Relaxed structures: In5P3As2

One point defect at a time was put into In5P3As2: P vacancy (site 1 of 2); P vacancy (site 2 of 2). The perfect cell has 30 atoms. Its lattice was held, and the atoms relaxed.

In5P3As2 (Cm), relaxed in r2SCAN (VASP):
{"group": "Cm", "cell": {"a": 7.329, "b": 21.161, "c": 4.234, "beta": 125.28}, "sites": [["As", "4b", 0.2493, 0.3986, 0.2496], ["In", "2a", 0.4943, 0, 0.9942], ["In", "4b", 0.0091, 0.0998, 0.0093], ["In", "4b", 0.4936, 0.2031, 0.9934], ["P", "2a", 0.2513, 0, 0.2513], ["P", "4b", 0.2502, 0.2001, 0.2501]]}

In5P3As2 (Cm), relaxed in PBEsol (VASP):
{"group": "Cm", "cell": {"a": 7.3, "b": 21.078, "c": 4.219, "beta": 125.3}, "sites": [["As", "4b", 0.2508, 0.1015, 0.7511], ["In", "2a", 0.0059, 0.5, 0.0058], ["In", "4b", 0.0067, 0.2966, 0.0065], ["In", "4b", 0.4907, 0.4002, 0.9911], ["P", "2a", 0.2484, 0.5, 0.7483], ["P", "4b", 0.2496, 0.3, 0.7493]]}

A neutral P vacancy (site 1 of 2) in In5P3As2 (Cm), 30-atom cell, spin-polarized, relaxed in r2SCAN (VASP):
29
Lattice="-4.2337 0 -5.983 -8.4675 0 5.983 2.1169 10.5807 2.9915" pbc="T T T"
In -6.312 0.03 -3.01
In -2.115 0.028 -2.969
In -2.049 4.524 -2.785
P -4.229 0.009 -1.502
P -4.272 4.251 -1.474
As -4.258 8.402 -1.469
In -8.423 2.089 0.006
In -4.174 2.13 -0.044
In -8.517 6.25 0.086
In -4.344 6.245 0.121
As -1.965 2.183 1.385
P -10.746 6.344 1.369
P -2.146 6.32 1.447
As -6.296 2.111 1.546
P -6.31 10.578 1.49
As -10.498 2.294 1.623
P -6.454 6.246 1.637
In -2.105 8.448 2.911
In -10.65 8.481 2.866
In -2.121 4.279 2.985
In -6.358 8.455 2.951
In -6.41 4.16 3.231
As -8.52 8.433 4.448
P -8.448 0.081 4.477
P -4.194 4.199 4.53
As -4.219 8.381 4.491
In -8.652 6.062 5.716
In -8.237 2.36 5.779
In -4.207 10.523 6.026

A neutral P vacancy (site 1 of 2) in In5P3As2 (Cm), 30-atom cell, spin-polarized, relaxed in PBEsol (VASP):
29
Lattice="-4.2186 0 -5.958 -8.4373 0 5.958 2.1093 10.5389 2.979" pbc="T T T"
In -6.303 0.016 -2.981
In -2.03 4.31 -2.815
P -8.414 0.017 -1.505
P -4.228 0.013 -1.486
P -4.244 4.217 -1.477
As -4.229 8.374 -1.471
In -8.435 2.096 -0.012
In -4.226 2.126 -0.016
In -0.018 10.527 0.016
In -4.251 6.221 0.092
In -8.442 6.251 0.083
As -2.03 2.166 1.414
P -2.059 6.285 1.414
As -10.573 2.196 1.506
P -10.592 6.287 1.472
As -6.346 2.165 1.573
P -6.366 6.287 1.58
In -2.083 8.407 2.883
In -10.576 8.458 2.887
In -6.331 8.454 2.938
In -2.124 4.278 2.98
In -6.41 4.274 3.202
P -8.447 0.089 4.461
P -4.201 4.211 4.508
As -8.462 8.331 4.468
As -4.194 8.374 4.465
In -8.383 2.407 5.697
In -8.423 5.978 5.785
In -4.217 10.516 6.003

A neutral P vacancy (site 2 of 2) in In5P3As2 (Cm), 30-atom cell, spin-polarized, relaxed in r2SCAN (VASP):
29
Lattice="-4.2337 0 -5.983 -8.4675 0 5.983 2.1169 10.5807 2.9915" pbc="T T T"
In -6.374 0 -3.006
In -2.152 4.299 -2.99
In -2.048 0 -2.809
As -4.168 8.469 -1.589
P -8.445 0 -1.467
P -4.283 0 -1.494
P -4.25 4.212 -1.488
In -8.44 2.106 -0.005
In -4.269 2.08 -0.009
In -8.447 6.269 0.031
In -4.212 6.309 -0.006
In -0.035 6.282 0.002
As -2.051 2.111 1.403
As -10.611 2.087 1.49
P -10.596 6.378 1.454
P -6.32 6.372 1.491
P -2.133 6.368 1.504
As -6.37 2.081 1.617
In -10.533 8.655 2.73
In -6.33 4.311 3.022
In -2.096 4.272 2.985
In -6.324 8.474 2.987
In -2.152 8.5 2.983
In -6.512 0 3.331
P -8.479 4.203 4.446
P -4.203 4.208 4.482
As -8.494 8.494 4.482
As -4.254 8.5 4.608
In -8.416 1.926 5.722

A neutral P vacancy (site 2 of 2) in In5P3As2 (Cm), 30-atom cell, spin-polarized, relaxed in PBEsol (VASP):
29
Lattice="-4.2186 0 -5.958 -8.4373 0 5.958 2.1093 10.5389 2.979" pbc="T T T"
In -6.353 0 -2.992
In -2.141 4.29 -2.969
In -2.049 0 -2.816
As -4.133 8.432 -1.58
P -8.431 0 -1.466
P -4.256 0 -1.48
P -4.231 4.192 -1.474
In -8.41 2.098 -0.008
In -4.245 2.072 0.005
In -8.42 6.239 0.03
In -0.032 6.248 0.01
In -4.192 6.28 0.001
As -2.024 2.107 1.399
As -10.58 2.085 1.478
P -6.298 6.349 1.48
P -2.121 6.347 1.505
P -10.555 6.358 1.456
As -6.351 2.068 1.615
In -10.5 8.661 2.682
In -6.311 4.299 3.009
In -2.083 4.259 2.98
In -6.301 8.441 2.971
In -2.135 8.467 2.984
In -6.528 0 3.332
P -8.446 4.181 4.435
P -4.189 4.19 4.459
As -8.471 8.454 4.457
As -4.241 8.471 4.594
In -8.391 1.877 5.661
